Relaxed structures: V2Fe3Al

In V2Fe3Al, every V atom was replaced by Ti or Nb. Each began in the structure of V2Fe3Al, and the atoms and the lattice relaxed within its symmetry.

V2Fe3Al (P4/mmm), spin-polarized, relaxed in WC (GPAW):
{"group": "P4/mmm", "cell": {"a": 2.846, "c": 8.515}, "sites": [["Al", "1b", 0, 0, 0.5], ["Fe", "1c", 0.5, 0.5, 0], ["Fe", "2h", 0.5, 0.5, 0.3248], ["V", "2g", 0, 0, 0.1685]]}

Ti2Fe3Al (P4/mmm), relaxed in WC (GPAW):
{"group": "P4/mmm", "cell": {"a": 2.911, "c": 8.646}, "sites": [["Al", "1b", 0, 0, 0.5], ["Fe", "1c", 0.5, 0.5, 0], ["Fe", "2h", 0.5, 0.5, 0.3337], ["Ti", "2g", 0, 0, 0.172]]}

Nb2Fe3Al (P4/mmm), spin-polarized, relaxed in WC (GPAW):
{"group": "P4/mmm", "cell": {"a": 2.987, "c": 8.882}, "sites": [["Al", "1b", 0, 0, 0.5], ["Fe", "1c", 0.5, 0.5, 0], ["Fe", "2h", 0.5, 0.5, 0.3373], ["Nb", "2g", 0, 0, 0.1757]]}

Ti2Fe3Al (P4/mmm), held on the lattice of V2Fe3Al, relaxed in PBEsol (VASP):
{"group": "P4/mmm", "cell": {"a": 2.833, "c": 8.478}, "sites": [["Al", "1b", 0, 0, 0.5], ["Fe", "1c", 0.5, 0.5, 0], ["Fe", "2h", 0.5, 0.5, 0.3339], ["Ti", "2g", 0, 0, 0.172]]}

Ti2Fe3Al (P4/mmm), held on the lattice of V2Fe3Al, relaxed in WC (GPAW):
{"group": "P4/mmm", "cell": {"a": 2.847, "c": 8.514}, "sites": [["Al", "1b", 0, 0, 0.5], ["Fe", "1c", 0.5, 0.5, 0], ["Fe", "2h", 0.5, 0.5, 0.3343], ["Ti", "2g", 0, 0, 0.172]]}
